Relaxed structures: SnGeSe2

Sheets with different numbers of (001) layers were taken from layered SnGeSe2, stacked as in the bulk. Indices refer to the conventional cell of the ordered crystal (Pmc21). Each sheet stands free in vacuum, and its atoms and in-plane lattice relaxed.

A sheet of SnGeSe2 (Pmc21), 1 layer, relaxed in rev-vdW-DF2 (VASP):
4
Lattice="4.3792 0 0 0 4.0932 0 0 0 15.9669" pbc="T T F"
Sn 0.377 3.07 6.669
Se 2.341 1.023 6.83
Ge 2.686 1.023 9.351
Se 0.048 3.07 9.371

A sheet of SnGeSe2 (Pmc21), 2 layers, relaxed in rev-vdW-DF2 (VASP):
8
Lattice="4.42 0 0 0 4.057 0 0 0 21.6368" pbc="T T F"
Sn 0.355 3.043 6.592
Se 2.284 1.014 6.935
Se 4.412 3.043 9.3
Ge 2.706 1.014 9.475
Sn 1.845 3.043 12.263
Se 4.329 1.014 12.516
Ge 3.948 1.014 15.044
Se 2.222 3.043 14.995

A sheet of SnGeSe2 (Pmc21), 3 layers, relaxed in rev-vdW-DF2 (VASP):
12
Lattice="4.4379 0 0 0 4.0456 0 0 0 27.3067" pbc="T T F"
Sn 0.379 3.034 6.601
Se 2.305 1.011 6.947
Se 0.001 3.034 9.31
Ge 2.73 1.011 9.491
Sn 1.832 3.034 12.221
Se 4.365 1.011 12.59
Se 2.236 3.034 14.957
Ge 3.93 1.011 15.147
Sn 0.409 3.034 17.912
Se 2.343 1.011 18.175
Se 0.018 3.034 20.647
Ge 2.729 1.011 20.703
